Relaxed structures: Y5Sn3

In Y5Sn3, one Y atom in 20 (15-fold site) was replaced by Sr, La or Lu. All runs used one cell of 32 atoms, in which the atoms and the lattice relaxed.

Y5Sn3 (P63/mcm), relaxed in r2SCAN:
{"group": "P6_3/mcm", "cell": {"a": 8.957, "c": 6.593}, "sites": [["Sn", "6g", 0, 0.394, 0.75], ["Y", "4d", "1/3", "2/3", 0], ["Y", "6g", 0, 0.24, 0.25]]}

Y5Sn3 (P63/mcm), relaxed in PBEsol:
{"group": "P6_3/mcm", "cell": {"a": 8.866, "c": 6.481}, "sites": [["Sn", "6g", 0, 0.3952, 0.75], ["Y", "4d", "1/3", "2/3", 0], ["Y", "6g", 0, 0.2393, 0.25]]}

Sr substituting for Y (15-fold site) in Y5Sn3 (P63/mcm), 1 in 20, relaxed in r2SCAN:
{"group": "Amm2", "cell": {"a": 13.291, "b": 15.576, "c": 8.967}, "sites": [["Sn", "2a", 0, 0, 0.6061], ["Sn", "2b", 0.5, 0, 0.6119], ["Sn", "4c", 0.2444, 0, 0.3949], ["Sn", "4d", 0, 0.1969, 0.1971], ["Sn", "4e", 0.5, 0.2031, 0.1961], ["Sn", "8f", 0.2494, 0.1973, 0.8025], ["Sr", "2b", 0.5, 0, 0.2342], ["Y", "2a", 0, 0, 0.2415], ["Y", "4c", 0.2506, 0, 0.7621], ["Y", "4d", 0, 0.1197, 0.8796], ["Y", "4e", 0.5, 0.1214, 0.8802], ["Y", "8f", 0.124, 0.1673, 0.5006], ["Y", "8f", 0.2464, 0.1204, 0.1194], ["Y", "8f", 0.374, 0.1652, 0.4991]]}

Sr substituting for Y (15-fold site) in Y5Sn3 (P63/mcm), 1 in 20, relaxed in PBEsol:
{"group": "Amm2", "cell": {"a": 13.051, "b": 15.422, "c": 8.878}, "sites": [["Sn", "2a", 0, 0, 0.6044], ["Sn", "2b", 0.5, 0, 0.6114], ["Sn", "4c", 0.2438, 0, 0.3961], ["Sn", "4d", 0, 0.1973, 0.1977], ["Sn", "4e", 0.5, 0.2036, 0.1967], ["Sn", "8f", 0.2498, 0.1977, 0.8021], ["Sr", "2b", 0.5, 0, 0.2336], ["Y", "2a", 0, 0, 0.2405], ["Y", "4c", 0.2504, 0, 0.7621], ["Y", "4d", 0, 0.1194, 0.8797], ["Y", "4e", 0.5, 0.1214, 0.8806], ["Y", "8f", 0.1242, 0.1676, 0.5007], ["Y", "8f", 0.2464, 0.1203, 0.1194], ["Y", "8f", 0.3741, 0.1649, 0.4989]]}

La substituting for Y (15-fold site) in Y5Sn3 (P63/mcm), 1 in 20, relaxed in r2SCAN:
{"group": "Amm2", "cell": {"a": 13.232, "b": 15.592, "c": 8.973}, "sites": [["La", "2b", 0.5, 0, 0.2365], ["Sn", "2a", 0, 0, 0.6065], ["Sn", "2b", 0.5, 0, 0.6099], ["Sn", "4c", 0.2475, 0, 0.3934], ["Sn", "4d", 0, 0.1967, 0.1968], ["Sn", "4e", 0.5, 0.2015, 0.1964], ["Sn", "8f", 0.2497, 0.1969, 0.8027], ["Y", "2a", 0, 0, 0.2409], ["Y", "4c", 0.251, 0, 0.7616], ["Y", "4d", 0, 0.1199, 0.8795], ["Y", "4e", 0.5, 0.121, 0.88], ["Y", "8f", 0.1246, 0.1667, 0.5004], ["Y", "8f", 0.2468, 0.121, 0.12], ["Y", "8f", 0.3743, 0.1661, 0.4996]]}

La substituting for Y (15-fold site) in Y5Sn3 (P63/mcm), 1 in 20, relaxed in PBEsol:
{"group": "Amm2", "cell": {"a": 12.997, "b": 15.433, "c": 8.878}, "sites": [["La", "2b", 0.5, 0, 0.236], ["Sn", "2a", 0, 0, 0.6049], ["Sn", "2b", 0.5, 0, 0.609], ["Sn", "4c", 0.2473, 0, 0.3947], ["Sn", "4d", 0, 0.1972, 0.1973], ["Sn", "4e", 0.5, 0.2021, 0.1971], ["Sn", "8f", 0.25, 0.1974, 0.8022], ["Y", "2a", 0, 0, 0.2401], ["Y", "4c", 0.2509, 0, 0.7619], ["Y", "4d", 0, 0.1196, 0.8797], ["Y", "4e", 0.5, 0.1206, 0.8808], ["Y", "8f", 0.1246, 0.1669, 0.5003], ["Y", "8f", 0.247, 0.1207, 0.1199], ["Y", "8f", 0.3744, 0.1658, 0.4994]]}

Lu substituting for Y (15-fold site) in Y5Sn3 (P63/mcm), 1 in 20, relaxed in r2SCAN:
{"group": "Amm2", "cell": {"a": 13.175, "b": 15.484, "c": 8.95}, "sites": [["Lu", "2a", 0, 0, 0.2401], ["Sn", "2a", 0, 0, 0.6044], ["Sn", "2b", 0.5, 0, 0.6058], ["Sn", "4c", 0.2497, 0, 0.3943], ["Sn", "4d", 0, 0.1955, 0.1974], ["Sn", "4e", 0.5, 0.1971, 0.1971], ["Sn", "8f", 0.2498, 0.197, 0.8031], ["Y", "2b", 0.5, 0, 0.2398], ["Y", "4c", 0.2504, 0, 0.7592], ["Y", "4d", 0, 0.1193, 0.8805], ["Y", "4e", 0.5, 0.12, 0.8801], ["Y", "8f", 0.1247, 0.1667, 0.5001], ["Y", "8f", 0.2487, 0.1196, 0.1201], ["Y", "8f", 0.3749, 0.1668, 0.4999]]}

Lu substituting for Y (15-fold site) in Y5Sn3 (P63/mcm), 1 in 20, relaxed in PBEsol:
{"group": "Amm2", "cell": {"a": 12.948, "b": 15.327, "c": 8.859}, "sites": [["Lu", "2a", 0, 0, 0.2392], ["Sn", "2a", 0, 0, 0.6034], ["Sn", "2b", 0.5, 0, 0.6046], ["Sn", "4c", 0.2497, 0, 0.3954], ["Sn", "4d", 0, 0.1963, 0.1979], ["Sn", "4e", 0.5, 0.1977, 0.1977], ["Sn", "8f", 0.2499, 0.1976, 0.8025], ["Y", "2b", 0.5, 0, 0.2391], ["Y", "4c", 0.2503, 0, 0.76], ["Y", "4d", 0, 0.1191, 0.8808], ["Y", "4e", 0.5, 0.1197, 0.8805], ["Y", "8f", 0.1248, 0.1668, 0.5001], ["Y", "8f", 0.2489, 0.1193, 0.1197], ["Y", "8f", 0.3749, 0.1668, 0.5]]}
